Relaxed structures: BaAuO2

In BaAuO2, a fraction x of the Au atoms was replaced by Ag. Every composition used one cell of 8 atoms with 2 of these sites, and the atoms and the lattice relaxed.

BaAuO2 (C2/m), relaxed in r2SCAN-L (VASP):
{"group": "C2/m", "cell": {"a": 7.369, "b": 10.195, "c": 3.862, "beta": 90.19}, "sites": [["Au", "2c", 0, 0, 0.5], ["Au", "2d", 0, 0.5, 0.5], ["Ba", "4e", 0.25, 0.25, 0], ["O", "4h", 0, 0.2003, 0.5], ["O", "4i", 0.2478, 0.5, 0.2651]]}

BaAuO2 (C2/m), relaxed in r2SCAN+D4 (our DFT code):
{"group": "C2/m", "cell": {"a": 7.323, "b": 10.142, "c": 3.85, "beta": 90.19}, "sites": [["Au", "2c", 0, 0, 0.5], ["Au", "2d", 0, 0.5, 0.5], ["Ba", "4e", 0.25, 0.25, 0], ["O", "4h", 0, 0.1988, 0.5], ["O", "4i", 0.2481, 0.5, 0.2724]]}

BaAuO2 (C2/m), relaxed in B1WC (VASP):
{"group": "C2/m", "cell": {"a": 7.256, "b": 10.058, "c": 3.821, "beta": 90.21}, "sites": [["Au", "2c", 0, 0, 0.5], ["Au", "2d", 0, 0.5, 0.5], ["Ba", "4e", 0.25, 0.25, 0], ["O", "4h", 0, 0.1989, 0.5], ["O", "4i", 0.2486, 0.5, 0.2714]]}

Ba2AgAuO4 (C2/m), relaxed in PBEsol (our DFT code):
{"group": "C2/m", "cell": {"a": 7.297, "b": 10.072, "c": 3.808, "beta": 90.1}, "sites": [["Ag", "2c", 0, 0, 0.5], ["Au", "2d", 0, 0.5, 0.5], ["Ba", "4e", 0.25, 0.25, 0], ["O", "4h", 0, 0.1994, 0.5], ["O", "4i", 0.2459, 0.5, 0.7325]]}

Ba2AgAuO4 (C2/m), relaxed in LDA (VASP):
{"group": "C2/m", "cell": {"a": 7.245, "b": 9.923, "c": 3.762, "beta": 90.05}, "sites": [["Ag", "2c", 0, 0, 0.5], ["Au", "2d", 0, 0.5, 0.5], ["Ba", "4e", 0.25, 0.25, 0], ["O", "4h", 0, 0.2005, 0.5], ["O", "4i", 0.247, 0.5, 0.7308]]}

Ba2AgAuO4 (C2/m), relaxed in r2SCAN-L (VASP):
{"group": "C2/m", "cell": {"a": 7.396, "b": 10.177, "c": 3.832, "beta": 90.18}, "sites": [["Ag", "2c", 0, 0, 0.5], ["Au", "2d", 0, 0.5, 0.5], ["Ba", "4e", 0.25, 0.25, 0], ["O", "4h", 0, 0.2002, 0.5], ["O", "4i", 0.2466, 0.5, 0.7366]]}

Ba2AgAuO4 (C2/m), relaxed in r2SCAN+D4 (our DFT code):
{"group": "C2/m", "cell": {"a": 7.351, "b": 10.132, "c": 3.819, "beta": 90.19}, "sites": [["Ag", "2c", 0, 0, 0.5], ["Au", "2d", 0, 0.5, 0.5], ["Ba", "4e", 0.25, 0.25, 0], ["O", "4h", 0, 0.1987, 0.5], ["O", "4i", 0.2467, 0.5, 0.7297]]}

Ba2AgAuO4 (C2/m), relaxed in B1WC (VASP):
{"group": "C2/m", "cell": {"a": 7.267, "b": 10.042, "c": 3.795, "beta": 90.13}, "sites": [["Ag", "2c", 0, 0, 0.5], ["Au", "2d", 0, 0.5, 0.5], ["Ba", "4e", 0.25, 0.25, 0], ["O", "4h", 0, 0.1982, 0.5], ["O", "4i", 0.2482, 0.5, 0.7307]]}

BaAgO2 (P4/mmm), relaxed in r2SCAN+D4 (our DFT code):
{"group": "P4/mmm", "cell": {"a": 4.264, "c": 3.647}, "sites": [["Ag", "1b", 0, 0, 0.5], ["Ba", "1c", 0.5, 0.5, 0], ["O", "2e", 0, 0.5, 0.5]]}

BaAgO2 (P4/mmm), relaxed in B1WC (VASP):
{"group": "P4/mmm", "cell": {"a": 4.222, "c": 3.618}, "sites": [["Ag", "1b", 0, 0, 0.5], ["Ba", "1c", 0.5, 0.5, 0], ["O", "2e", 0, 0.5, 0.5]]}
